Relaxed structures: SnGeSi2O8

Hydrostatic pressure was applied to SnGeSi2O8. The atoms and the lattice relaxed at each pressure.

SnGeSi2O8 (Immm), at 3 GPa, relaxed in PBEsol (VASP):
{"group": "Immm", "cell": {"a": 5.737, "b": 6.126, "c": 6.28}, "sites": [["Ge", "2c", 0, 0, 0.5], ["O", "4i", 0, 0, 0.1827], ["O", "4j", 0, 0.5, 0.321], ["O", "8n", 0.2342, 0.2104, 0.5], ["Si", "4e", 0.2459, 0.5, 0.5], ["Sn", "2d", 0, 0.5, 0]]}

SnGeSi2O8 (Immm), at 6 GPa, relaxed in PBEsol (VASP):
{"group": "Immm", "cell": {"a": 5.723, "b": 6.101, "c": 6.25}, "sites": [["Ge", "2c", 0, 0, 0.5], ["O", "4i", 0, 0, 0.1831], ["O", "4j", 0, 0.5, 0.3208], ["O", "8n", 0.2341, 0.2107, 0.5], ["Si", "4e", 0.2459, 0.5, 0.5], ["Sn", "2d", 0, 0.5, 0]]}

SnGeSi2O8 (Immm), at 9 GPa, relaxed in PBEsol (VASP):
{"group": "Immm", "cell": {"a": 5.71, "b": 6.077, "c": 6.222}, "sites": [["Ge", "2d", 0, 0.5, 0], ["O", "4i", 0, 0, 0.1794], ["O", "4j", 0, 0.5, 0.3164], ["O", "8n", 0.2341, 0.2891, 0], ["Si", "4e", 0.246, 0, 0], ["Sn", "2c", 0, 0, 0.5]]}

SnGeSi2O8 (Immm), at 12 GPa, relaxed in PBEsol (VASP):
{"group": "Immm", "cell": {"a": 5.696, "b": 6.055, "c": 6.196}, "sites": [["Ge", "2d", 0, 0.5, 0], ["O", "4i", 0, 0, 0.1796], ["O", "4j", 0, 0.5, 0.3161], ["O", "8n", 0.2341, 0.2888, 0], ["Si", "4e", 0.2461, 0, 0], ["Sn", "2c", 0, 0, 0.5]]}
